Relaxed structures: AlH3

The amount of Ge in AlH3 was varied, by putting it in place of one Al atom (site 2 of 2) in cells of 48 and 24 atoms. In each cell the atoms and the lattice relaxed.

Ge substituting for Al (site 2 of 2) in AlH3 (Pnnm), 8.33% Ge, spin-polarized, relaxed in PBEsol (VASP):
{"group": "C2/m", "cell": {"a": 10.859, "b": 11.633, "c": 9.123, "beta": 125.89}, "sites": [["Al", "2a", 0, 0, 0], ["Al", "4h", 0, 0.2495, 0.5], ["Al", "4i", 0.146, 0, 0.5821], ["Al", "4i", 0.1479, 0.5, 0.5876], ["Al", "8j", 0.0632, 0.2458, 0.914], ["Ge", "2b", 0, 0.5, 0], ["H", "4e", 0.25, 0.25, 0], ["H", "4i", 0.0175, 0.5, 0.6391], ["H", "4i", 0.0193, 0, 0.6404], ["H", "4i", 0.1873, 0, 0.1967], ["H", "4i", 0.1874, 0.5, 0.1983], ["H", "4i", 0.2498, 0, 0.4984], ["H", "8j", 0.0071, 0.2478, 0.6958], ["H", "8j", 0.0595, 0.098, 0.9124], ["H", "8j", 0.0606, 0.3964, 0.9145], ["H", "8j", 0.1191, 0.2461, 0.1396], ["H", "8j", 0.1431, 0.3508, 0.5876], ["H", "8j", 0.1441, 0.1492, 0.5858]]}

Ge substituting for Al (site 2 of 2) in AlH3 (Pnnm), 16.7% Ge, relaxed in PBEsol (VASP):
{"group": "P2/m", "cell": {"a": 5.433, "b": 5.915, "c": 7.432, "beta": 91.52}, "sites": [["Al", "1c", 0, 0, 0.5], ["Al", "2m", 0.2848, 0, 0.9155], ["Al", "2n", 0.2067, 0.5, 0.4152], ["Ge", "1e", 0.5, 0.5, 0], ["H", "1a", 0, 0, 0], ["H", "1h", 0.5, 0.5, 0.5], ["H", "2m", 0.177, 0, 0.6988], ["H", "2m", 0.4038, 0, 0.1385], ["H", "2n", 0.1058, 0.5, 0.6389], ["H", "2n", 0.3203, 0.5, 0.1973], ["H", "4o", 0.1978, 0.2038, 0.4172], ["H", "4o", 0.2948, 0.2952, 0.9132]]}
